Relaxed structures: Mg2CdZn3S6

In Mg2CdZn3S6, one Mg atom in 6 (site 2 of 2) was replaced by Li, Cu or Bi. All runs used one cell of 36 atoms, in which the atoms and the lattice relaxed.

Mg2CdZn3S6 (P3m1), relaxed in PBE (VASP):
{"group": "P3m1", "cell": {"a": 3.962, "c": 19.517}, "sites": [["Cd", "1a", 0, 0, 0.4976], ["Mg", "1b", "1/3", "2/3", 0.3237], ["Mg", "1b", "1/3", "2/3", 0.6775], ["S", "1a", 0, 0, 0.0376], ["S", "1a", 0, 0, 0.3668], ["S", "1a", 0, 0, 0.72], ["S", "1b", "1/3", "2/3", 0.1971], ["S", "1b", "1/3", "2/3", 0.5513], ["S", "1b", "1/3", "2/3", 0.8787], ["Zn", "1a", 0, 0, 0.1587], ["Zn", "1a", 0, 0, 0.8409], ["Zn", "1b", "1/3", "2/3", 0]]}

Li substituting for Mg (site 2 of 2) in Mg2CdZn3S6 (P3m1), 1 in 6, relaxed in PBE (VASP):
{"group": "P31m", "cell": {"a": 6.821, "c": 19.553}, "sites": [["Cd", "3c", 0, 0.3331, 0.5073], ["Li", "1a", 0, 0, 0.6762], ["Mg", "1a", 0, 0, 0.3232], ["Mg", "2b", "1/3", "2/3", 0.3233], ["Mg", "2b", "1/3", "2/3", 0.6736], ["S", "1a", 0, 0, 0.1206], ["S", "1a", 0, 0, 0.4487], ["S", "1a", 0, 0, 0.8022], ["S", "2b", "1/3", "2/3", 0.1206], ["S", "2b", "1/3", "2/3", 0.449], ["S", "2b", "1/3", "2/3", 0.8025], ["S", "3c", 0, 0.3276, 0.6342], ["S", "3c", 0, 0.3334, 0.2794], ["S", "3c", 0, 0.3337, 0.9617], ["Zn", "1a", 0, 0, 0.9992], ["Zn", "2b", "1/3", "2/3", 0.9994], ["Zn", "3c", 0, 0.329, 0.8392], ["Zn", "3c", 0, 0.3333, 0.1592]]}

Cu substituting for Mg (site 2 of 2) in Mg2CdZn3S6 (P3m1), 1 in 6, spin-polarized, relaxed in PBE (VASP):
{"group": "P31m", "cell": {"a": 6.824, "c": 19.479}, "sites": [["Cd", "3c", 0, 0.6699, 0.4943], ["Cu", "1a", 0, 0, 0.3227], ["Mg", "1a", 0, 0, 0.6782], ["Mg", "2b", "1/3", "2/3", 0.3239], ["Mg", "2b", "1/3", "2/3", 0.6758], ["S", "1a", 0, 0, 0.2025], ["S", "1a", 0, 0, 0.5521], ["S", "1a", 0, 0, 0.8788], ["S", "2b", "1/3", "2/3", 0.1976], ["S", "2b", "1/3", "2/3", 0.5492], ["S", "2b", "1/3", "2/3", 0.8798], ["S", "3c", 0, 0.6653, 0.72], ["S", "3c", 0, 0.6678, 0.0391], ["S", "3c", 0, 0.6818, 0.3645], ["Zn", "1a", 0, 0, 0.0003], ["Zn", "2b", "1/3", "2/3", 0.0015], ["Zn", "3c", 0, 0.6658, 0.8411], ["Zn", "3c", 0, 0.6704, 0.161]]}

Bi substituting for Mg (site 2 of 2) in Mg2CdZn3S6 (P3m1), 1 in 6, spin-polarized, relaxed in PBE (VASP):
36
Lattice="5.959 3.4404 -0.024 5.9717 -3.4625 -0.012 0.0596 0.0344 -19.7407" pbc="T T T"
Zn 7.963 -2.31 -19.746
Zn 9.951 1.138 -19.707
Zn 5.972 1.151 -19.695
S 7.979 -2.301 -17.373
S 9.957 1.148 -17.345
S 5.983 1.151 -17.333
Zn 3.985 0.013 -16.6
Zn 7.973 -0.014 -16.612
Zn 11.96 -0.002 -16.643
S 7.974 -0.015 -14.25
S 11.97 0.004 -14.295
S 3.984 0.015 -14.238
Mg 9.98 1.142 -13.479
Mg 5.989 1.174 -13.467
Mg 7.976 -2.302 -13.38
S 10.038 1.108 -11.025
S 5.989 1.241 -11.013
S 7.953 -2.316 -10.904
Cd 7.975 0.051 -10.058
Cd 4.042 -0.017 -10.046
Cd 11.944 -0.011 -9.763
S 4.303 -0.189 -7.496
S 7.957 0.363 -7.508
S 6.023 -3.43 -7.215
Mg 10.004 1.088 -6.4
Mg 5.954 1.221 -6.388
Bi 8.533 -1.981 -6.319
S 5.906 1.09 -3.885
S 9.866 1.112 -3.897
S 7.88 -2.358 -3.637
Zn 11.815 -0.086 -3.103
Zn 7.892 -0.01 -3.054
Zn 3.947 -0.059 -3.042
S 11.855 -0.063 -0.727
S 3.938 -0.046 -0.684
S 7.899 -0.024 -0.696
